Relaxed structures: ZnS

Biaxial strain was applied to ZnS in the (0001) plane. Positive strain is tensile. The atoms and the rest of the lattice relaxed, so that the only stress is the imposed one.

ZnS (P63mc), -2% biaxial strain in the (0001) plane, relaxed in PBEsol (VASP):
{"group": "P6_3mc", "cell": {"a": 3.712, "c": 25.1}, "sites": [["S", "2a", 0, 0, 0.4071], ["S", "2b", "1/3", "2/3", 0.032], ["S", "2b", "1/3", "2/3", 0.2822], ["S", "2b", "1/3", "2/3", 0.657], ["Zn", "2a", 0, 0, 0.4991], ["Zn", "2b", "1/3", "2/3", 0.124], ["Zn", "2b", "1/3", "2/3", 0.3742], ["Zn", "2b", "1/3", "2/3", 0.7492]]}

ZnS (P63mc), -1% biaxial strain in the (0001) plane, relaxed in PBEsol (VASP):
{"group": "P6_3mc", "cell": {"a": 3.75, "c": 24.936}, "sites": [["S", "2a", 0, 0, 0.4067], ["S", "2b", "1/3", "2/3", 0.0316], ["S", "2b", "1/3", "2/3", 0.2818], ["S", "2b", "1/3", "2/3", 0.6565], ["Zn", "2a", 0, 0, 0.4995], ["Zn", "2b", "1/3", "2/3", 0.1244], ["Zn", "2b", "1/3", "2/3", 0.3746], ["Zn", "2b", "1/3", "2/3", 0.7496]]}

ZnS (P63mc), +1% biaxial strain in the (0001) plane, relaxed in PBEsol (VASP):
{"group": "P6_3mc", "cell": {"a": 3.826, "c": 24.613}, "sites": [["S", "2a", 0, 0, 0.4059], ["S", "2b", "1/3", "2/3", 0.0308], ["S", "2b", "1/3", "2/3", 0.281], ["S", "2b", "1/3", "2/3", 0.6557], ["Zn", "2a", 0, 0, 0.0003], ["Zn", "2b", "1/3", "2/3", 0.1252], ["Zn", "2b", "1/3", "2/3", 0.3755], ["Zn", "2b", "1/3", "2/3", 0.7503]]}

ZnS (P63mc), +2% biaxial strain in the (0001) plane, relaxed in PBEsol (VASP):
{"group": "P6_3mc", "cell": {"a": 3.863, "c": 24.459}, "sites": [["S", "2a", 0, 0, 0.4056], ["S", "2b", "1/3", "2/3", 0.0305], ["S", "2b", "1/3", "2/3", 0.2807], ["S", "2b", "1/3", "2/3", 0.6554], ["Zn", "2a", 0, 0, 0.0007], ["Zn", "2b", "1/3", "2/3", 0.1256], ["Zn", "2b", "1/3", "2/3", 0.3758], ["Zn", "2b", "1/3", "2/3", 0.7507]]}

ZnS (P63mc), +2% biaxial strain in the (0001) plane, other dimensions held, relaxed in PBEsol (VASP):
{"group": "P6_3mc", "cell": {"a": 3.863, "c": 24.773}, "sites": [["S", "2a", 0, 0, 0.4059], ["S", "2b", "1/3", "2/3", 0.0308], ["S", "2b", "1/3", "2/3", 0.281], ["S", "2b", "1/3", "2/3", 0.6557], ["Zn", "2a", 0, 0, 0.0004], ["Zn", "2b", "1/3", "2/3", 0.1253], ["Zn", "2b", "1/3", "2/3", 0.3755], ["Zn", "2b", "1/3", "2/3", 0.7504]]}
